Relaxed structures: Li2AgAsS4

Biaxial strain was applied to Li2AgAsS4 in the (100) plane. Positive strain is tensile. Indices refer to the conventional cell of the ordered crystal (I-42m). The atoms and the rest of the lattice relaxed, so that the only stress is the imposed one.

Li2AgAsS4 (I-42m), +1.5% biaxial strain in the (100) plane, relaxed in r2SCAN:
{"group": "I222", "cell": {"a": 5.553, "b": 5.74, "c": 10.582}, "sites": [["Ag", "2a", 0, 0, 0], ["As", "2c", 0, 0, 0.5], ["Li", "4j", 0, 0.5, 0.253], ["S", "8k", 0.2221, 0.2182, 0.6229]]}

Li2AgAsS4 (I-42m), +1.5% biaxial strain in the (100) plane, relaxed in PBEsol:
{"group": "I222", "cell": {"a": 5.442, "b": 5.632, "c": 10.694}, "sites": [["Ag", "2a", 0, 0, 0], ["As", "2c", 0, 0, 0.5], ["Li", "4j", 0, 0.5, 0.2533], ["S", "8k", 0.2272, 0.2228, 0.6226]]}

Li2AgAsS4 (I-42m), +3% biaxial strain in the (100) plane, relaxed in r2SCAN:
{"group": "I222", "cell": {"a": 5.449, "b": 5.825, "c": 10.739}, "sites": [["Ag", "2a", 0, 0, 0], ["As", "2c", 0, 0, 0.5], ["Li", "4j", 0, 0.5, 0.2556], ["S", "8k", 0.2239, 0.2164, 0.6219]]}

Li2AgAsS4 (I-42m), +3% biaxial strain in the (100) plane, relaxed in PBEsol:
{"group": "I222", "cell": {"a": 5.335, "b": 5.716, "c": 10.852}, "sites": [["Ag", "2a", 0, 0, 0], ["As", "2c", 0, 0, 0.5], ["Li", "4j", 0, 0.5, 0.2559], ["S", "8k", 0.2292, 0.221, 0.6216]]}

Li2AgAsS4 (I-42m), +4.5% biaxial strain in the (100) plane, relaxed in r2SCAN:
{"group": "I222", "cell": {"a": 5.347, "b": 5.91, "c": 10.895}, "sites": [["Ag", "2a", 0, 0, 0], ["As", "2c", 0, 0, 0.5], ["Li", "4j", 0, 0.5, 0.2574], ["S", "8k", 0.2254, 0.2151, 0.621]]}

Li2AgAsS4 (I-42m), +4.5% biaxial strain in the (100) plane, relaxed in PBEsol:
{"group": "I222", "cell": {"a": 5.229, "b": 5.799, "c": 11.01}, "sites": [["Ag", "2a", 0, 0, 0], ["As", "2c", 0, 0, 0.5], ["Li", "4j", 0, 0.5, 0.2578], ["S", "8k", 0.231, 0.2195, 0.6207]]}

Li2AgAsS4 (I-42m), +4.5% biaxial strain in the (100) plane, other dimensions held, relaxed in r2SCAN:
{"group": "I222", "cell": {"a": 5.655, "b": 5.91, "c": 10.895}, "sites": [["Ag", "2a", 0, 0, 0], ["As", "2c", 0, 0, 0.5], ["Li", "4j", 0, 0.5, 0.2529], ["S", "8k", 0.2196, 0.2152, 0.6192]]}

Li2AgAsS4 (I-42m), +4.5% biaxial strain in the (100) plane, other dimensions held, relaxed in PBEsol:
{"group": "I222", "cell": {"a": 5.549, "b": 5.799, "c": 11.01}, "sites": [["Ag", "2a", 0, 0, 0], ["As", "2c", 0, 0, 0.5], ["Li", "4j", 0, 0.5, 0.2531], ["S", "8k", 0.225, 0.2203, 0.6185]]}
